Computed properties of Mg2ZrTiN4 (P2/m)

The starting structure is a calculated one from the Alexandria database (agm004811245).

How was it computed?
VASP relaxed the cell in r2SCAN, with PBE PAW potentials (N, Mg, Ti_sv, Zr_sv), a 520 eV cutoff, Gaussian smearing of 0.1 eV. That geometry also served for the hybrid HSE06 (VASP) and PBEsol+SOC (VASP). A copy was also relaxed with PBEsol (VASP).

Computing times, on virtual CPUs of a shared Intel Xeon server
Method | k-points | One run
r2SCAN (VASP) | 8×12×8 | not given
r2SCAN (GPAW) | 8×12×8 | 13 min on 8 CPUs
PBEsol (VASP) | 8×12×8 | not given
PBEsol+SOC (VASP) | 8×12×8 | not given
LAK (VASP) | 8×12×8 | not given
MS-PBEl (VASP) | 8×12×8 | not given
r2SCANh (VASP) | 4×7×4 | not given
HSE06 (VASP) | 4×7×4 | not given
RPA@r2SCAN (VASP) | n/a | not given
One run is the wall time to compute the 8-atom cell from scratch, at fixed geometry with those k-points, plus any analysis of its bands, orbitals and charges, which differs between methods. The RPA's time for a cell covers about twenty starts of its program, on the primitive cell and several k-meshes, which count as one run.

Where are the atoms?
data_Mg2ZrTiN4
_symmetry_space_group_name_H-M 'P2/m'
_symmetry_Int_Tables_number 10
_cell_length_a 5.365
_cell_length_b 3.12
_cell_length_c 5.392
_cell_angle_alpha 90
_cell_angle_beta 109.54
_cell_angle_gamma 90
loop_
_atom_site_label
_atom_site_fract_x
_atom_site_fract_y
_atom_site_fract_z
N1 0.737 0 0.2557
N2 0.267 0.5 0.2649
Mg1 0 0 0
Mg2 0 0.5 0.5
Ti1 0.5 0 0.5
Zr1 0.5 0.5 0

Mg has 6 N at 2.21 to 2.28 Å; Zr has 6 N at 2.19 Å; Ti has 6 N at 2.11 to 2.13 Å.

What does the calculation predict?
Method | Band gap (eV) | Formation energy (eV/atom) | Volume per atom (Å³) | Harmonic-mean hole mass (m_e)
r2SCAN | 0.91 | −1.604 | 10.63 | 0.46
HSE06 | 1.55 | n/a | n/a | n/a
PBEsol | 0.53 | −1.485 | 10.52 | 0.44
PBEsol+SOC | 0.50 | n/a | n/a | n/a

In r2SCAN the gap is direct; the valence edge is mainly N p; the conduction edge is mainly Ti d.

What is known of its stability?
At 0 K, the machine-learned potential SevenNet-0 finds it unstable, with imaginary vibration at the zone centre (down to 54i cm⁻¹). The RPA's numerical error is about 5 meV per atom in a crystal with a clear gap and 15 in one without, or at times three times that, so it doesn't resolve smaller differences. In RPA@r2SCAN (VASP), at the r2SCAN geometry, this crystal's formation energy from the elements is −1.448 eV/atom.